Relaxed structures: NaCoZr2F11

A uniaxial stress strained NaCoZr2F11 along [010]. Positive strain is tensile. The atoms and the rest of the lattice relaxed, so that the only stress is the imposed one.

NaCoZr2F11 (C2/m), spin-polarized, relaxed in PBEsol (Quantum ESPRESSO):
{"group": "C2/m", "cell": {"a": 9.087, "b": 6.713, "c": 7.753, "beta": 116.17}, "sites": [["Co", "2c", 0, 0, 0.5], ["F", "2d", 0, 0.5, 0.5], ["F", "4g", 0, 0.3288, 0], ["F", "4i", 0.2297, 0.5, 0.8895], ["F", "4i", 0.2425, 0, 0.6488], ["F", "8j", 0.0195, 0.2051, 0.3143], ["Na", "2a", 0, 0, 0], ["Zr", "4i", 0.0087, 0.5, 0.2376]]}

NaCoZr2F11 (C2/m), -2% uniaxial strain along [010], spin-polarized, relaxed in PBEsol (Quantum ESPRESSO):
{"group": "C2/m", "cell": {"a": 9.105, "b": 6.579, "c": 7.793, "beta": 116.22}, "sites": [["Co", "2c", 0, 0, 0.5], ["F", "2d", 0, 0.5, 0.5], ["F", "4g", 0, 0.327, 0], ["F", "4i", 0.2291, 0.5, 0.8889], ["F", "4i", 0.2427, 0, 0.6502], ["F", "8j", 0.0211, 0.2012, 0.3136], ["Na", "2a", 0, 0, 0], ["Zr", "4i", 0.0089, 0.5, 0.2375]]}

NaCoZr2F11 (C2/m), -1% uniaxial strain along [010], spin-polarized, relaxed in PBEsol (Quantum ESPRESSO):
{"group": "C2/m", "cell": {"a": 9.095, "b": 6.646, "c": 7.772, "beta": 116.19}, "sites": [["Co", "2c", 0, 0, 0.5], ["F", "2d", 0, 0.5, 0.5], ["F", "4g", 0, 0.3279, 0], ["F", "4i", 0.2294, 0.5, 0.8891], ["F", "4i", 0.2426, 0, 0.6495], ["F", "8j", 0.0203, 0.2032, 0.3139], ["Na", "2a", 0, 0, 0], ["Zr", "4i", 0.0088, 0.5, 0.2376]]}

NaCoZr2F11 (C2/m), +1% uniaxial strain along [010], spin-polarized, relaxed in PBEsol (Quantum ESPRESSO):
{"group": "C2/m", "cell": {"a": 9.078, "b": 6.78, "c": 7.734, "beta": 116.15}, "sites": [["Co", "2c", 0, 0, 0.5], ["F", "2d", 0, 0.5, 0.5], ["F", "4g", 0, 0.3297, 0], ["F", "4i", 0.2299, 0.5, 0.8898], ["F", "4i", 0.2424, 0, 0.648], ["F", "8j", 0.0187, 0.2071, 0.3147], ["Na", "2a", 0, 0, 0], ["Zr", "4i", 0.0086, 0.5, 0.2377]]}

NaCoZr2F11 (C2/m), +2% uniaxial strain along [010], spin-polarized, relaxed in PBEsol (Quantum ESPRESSO):
{"group": "C2/m", "cell": {"a": 9.071, "b": 6.847, "c": 7.719, "beta": 116.15}, "sites": [["Co", "2c", 0, 0, 0.5], ["F", "2d", 0, 0.5, 0.5], ["F", "4g", 0, 0.3307, 0], ["F", "4i", 0.2302, 0.5, 0.8901], ["F", "4i", 0.2421, 0, 0.6474], ["F", "8j", 0.0182, 0.2091, 0.3151], ["Na", "2a", 0, 0, 0], ["Zr", "4i", 0.0085, 0.5, 0.2378]]}

NaCoZr2F11 (C2/m), +2% uniaxial strain along [010], other dimensions held, spin-polarized, relaxed in PBEsol (Quantum ESPRESSO):
{"group": "C2/m", "cell": {"a": 9.088, "b": 6.847, "c": 7.752, "beta": 116.17}, "sites": [["Co", "2c", 0, 0, 0.5], ["F", "2d", 0, 0.5, 0.5], ["F", "4g", 0, 0.331, 0], ["F", "4i", 0.2296, 0.5, 0.8894], ["F", "4i", 0.2421, 0, 0.6468], ["F", "8j", 0.0179, 0.2093, 0.315], ["Na", "2a", 0, 0, 0], ["Zr", "4i", 0.0086, 0.5, 0.238]]}
